Relaxed structures: In3GaAl2Sb6

In In3GaAl2Sb6, every Sb atom was replaced by P or As. Each began in the structure of In3GaAl2Sb6, and the atoms and the lattice relaxed within its symmetry.

In3GaAl2Sb6 (C222), relaxed in PBEsol (VASP):
{"group": "C222", "cell": {"a": 6.327, "b": 18.975, "c": 6.343}, "sites": [["Al", "4g", 0, 0.3335, 0], ["Ga", "2a", 0, 0, 0], ["In", "2c", 0, 0.5, 0.5], ["In", "4h", 0, 0.1663, 0.5], ["Sb", "4k", 0.25, 0.25, 0.2346], ["Sb", "8l", 0.2489, 0.0829, 0.7669]]}

In3GaAl2P6 (C222), relaxed in PBEsol (VASP):
{"group": "C222", "cell": {"a": 5.658, "b": 16.972, "c": 5.677}, "sites": [["Al", "4g", 0, 0.3335, 0], ["Ga", "2a", 0, 0, 0], ["In", "2c", 0, 0.5, 0.5], ["In", "4h", 0, 0.1665, 0.5], ["P", "4k", 0.25, 0.25, 0.2286], ["P", "8l", 0.2497, 0.0832, 0.7716]]}

In3GaAl2As6 (C222), relaxed in PBEsol (VASP):
{"group": "C222", "cell": {"a": 5.872, "b": 17.612, "c": 5.891}, "sites": [["Al", "4g", 0, 0.3334, 0], ["As", "4k", 0.25, 0.25, 0.2297], ["As", "8l", 0.2499, 0.0833, 0.7703], ["Ga", "2a", 0, 0, 0], ["In", "2c", 0, 0.5, 0.5], ["In", "4h", 0, 0.1666, 0.5]]}

In3GaAl2As6 (C222), held on the lattice of In3GaAl2Sb6, relaxed in r2SCAN (VASP):
{"group": "C222", "cell": {"a": 6.351, "b": 19.05, "c": 6.375}, "sites": [["Al", "4g", 0, 0.333, 0], ["As", "4k", 0.25, 0.25, 0.2303], ["As", "8l", 0.2482, 0.416, 0.7677], ["Ga", "2a", 0, 0, 0], ["In", "2c", 0, 0.5, 0.5], ["In", "4h", 0, 0.1669, 0.5]]}

In3GaAl2As6 (C222), held on the lattice of In3GaAl2Sb6, relaxed in PBEsol (VASP):
{"group": "C222", "cell": {"a": 6.327, "b": 18.974, "c": 6.343}, "sites": [["Al", "4g", 0, 0.3331, 0], ["As", "4k", 0.25, 0.25, 0.2313], ["As", "8l", 0.2489, 0.4162, 0.7674], ["Ga", "2a", 0, 0, 0], ["In", "2c", 0, 0.5, 0.5], ["In", "4h", 0, 0.1668, 0.5]]}
